Relaxed structures: Pd3AuSn2

A uniaxial stress strained Pd3AuSn2 along [1-100]. Positive strain is tensile. Indices refer to the conventional cell of the ordered crystal (P-3m1). The atoms and the rest of the lattice relaxed, so that the only stress is the imposed one.

Pd3AuSn2 (P-3m1), relaxed in PBEsol (GPAW):
{"group": "P-3m1", "cell": {"a": 4.545, "c": 5.7}, "sites": [["Au", "1b", 0, 0, 0.5], ["Pd", "1a", 0, 0, 0], ["Pd", "2d", "1/3", "2/3", 0.7146], ["Sn", "2d", "1/3", "2/3", 0.2111]]}

Pd3AuSn2 (P-3m1), -2% uniaxial strain along [1-100], relaxed in PBEsol (GPAW):
{"group": "C2/m", "cell": {"a": 7.714, "b": 4.602, "c": 5.727, "beta": 90.88}, "sites": [["Au", "2c", 0, 0, 0.5], ["Pd", "2a", 0, 0, 0], ["Pd", "4i", 0.1656, 0.5, 0.7141], ["Sn", "4i", 0.1701, 0.5, 0.2106]]}

Pd3AuSn2 (P-3m1), -1% uniaxial strain along [1-100], relaxed in PBEsol (GPAW):
{"group": "C2/m", "cell": {"a": 7.793, "b": 4.574, "c": 5.713, "beta": 90.42}, "sites": [["Au", "2c", 0, 0, 0.5], ["Pd", "2a", 0, 0, 0], ["Pd", "4i", 0.1661, 0.5, 0.7145], ["Sn", "4i", 0.1684, 0.5, 0.2109]]}

Pd3AuSn2 (P-3m1), +1% uniaxial strain along [1-100], relaxed in PBEsol (GPAW):
{"group": "C2/m", "cell": {"a": 7.952, "b": 4.517, "c": 5.689, "beta": 90.31}, "sites": [["Au", "2c", 0, 0, 0.5], ["Pd", "2a", 0, 0, 0], ["Pd", "4i", 0.1674, 0.5, 0.2852], ["Sn", "4i", 0.1647, 0.5, 0.7888]]}

Pd3AuSn2 (P-3m1), +2% uniaxial strain along [1-100], relaxed in PBEsol (GPAW):
{"group": "C2/m", "cell": {"a": 8.031, "b": 4.486, "c": 5.68, "beta": 90.82}, "sites": [["Au", "2c", 0, 0, 0.5], ["Pd", "2a", 0, 0, 0], ["Pd", "4i", 0.1682, 0.5, 0.2856], ["Sn", "4i", 0.1627, 0.5, 0.7889]]}

Pd3AuSn2 (P-3m1), +2% uniaxial strain along [1-100], other dimensions held, relaxed in PBEsol (GPAW):
{"group": "C2/m", "cell": {"a": 8.031, "b": 4.546, "c": 5.703, "beta": 90.0}, "sites": [["Au", "2c", 0, 0, 0.5], ["Pd", "2a", 0, 0, 0], ["Pd", "4i", 0.1677, 0.5, 0.2849], ["Sn", "4i", 0.164, 0.5, 0.7884]]}
